Relaxed structures: ScNbH2

One point defect at a time was put into ScNbH2: Nb-on-Sc antisite; Nb vacancy; H interstitial. The perfect cell has 32 atoms. Its lattice was held, and the atoms relaxed.

A neutral Nb-on-Sc antisite in ScNbH2 (Pmmm), 32-atom cell, relaxed in PBE (VASP):
{"group": "Fmmm", "cell": {"a": 9.831, "b": 12.274, "c": 12.358}, "sites": [["H", "16n", 0.1287, 0, 0.3808], ["H", "16n", 0.1303, 0, 0.1262], ["H", "32p", 0.1311, 0.2498, 0.1249], ["Nb", "4b", 0, 0, 0.5], ["Nb", "32p", 0.2494, 0.1251, 0.1254], ["Sc", "4a", 0, 0, 0], ["Sc", "8c", 0, 0.25, 0.25], ["Sc", "8h", 0, 0.2439, 0.5], ["Sc", "8i", 0, 0, 0.2537]]}

A neutral Nb vacancy in ScNbH2 (Pmmm), 32-atom cell, relaxed in PBE (VASP):
{"group": "Fmmm", "cell": {"a": 9.831, "b": 12.274, "c": 12.358}, "sites": [["H", "16o", 0.1136, 0.1153, 0], ["H", "16o", 0.117, 0.1273, 0.5], ["H", "32p", 0.1183, 0.1245, 0.2524], ["Nb", "4b", 0, 0, 0.5], ["Nb", "8c", 0, 0.25, 0.25], ["Nb", "8h", 0, 0.2426, 0], ["Nb", "8i", 0, 0, 0.2666], ["Sc", "32p", 0.2461, 0.1277, 0.1234]]}

A neutral H interstitial in ScNbH2 (Pmmm), 32-atom cell, relaxed in PBE (VASP):
{"group": "Fmm2", "cell": {"a": 12.274, "b": 12.358, "c": 9.831}, "sites": [["H", "4a", 0, 0, 0.8582], ["H", "16e", 0.1245, 0.1241, 0.3617], ["H", "16e", 0.1249, 0.125, 0.1228], ["H", "16e", 0.1251, 0.1255, 0.6249], ["H", "16e", 0.1259, 0.1264, 0.8611], ["Nb", "8c", 0, 0.1236, 0.2416], ["Nb", "8c", 0, 0.1313, 0.7424], ["Nb", "16e", 0.249, 0.1251, 0.2426], ["Sc", "8d", 0.1241, 0, 0.4945], ["Sc", "8d", 0.1274, 0, 0.9925], ["Sc", "16e", 0.125, 0.2493, 0.4931]]}
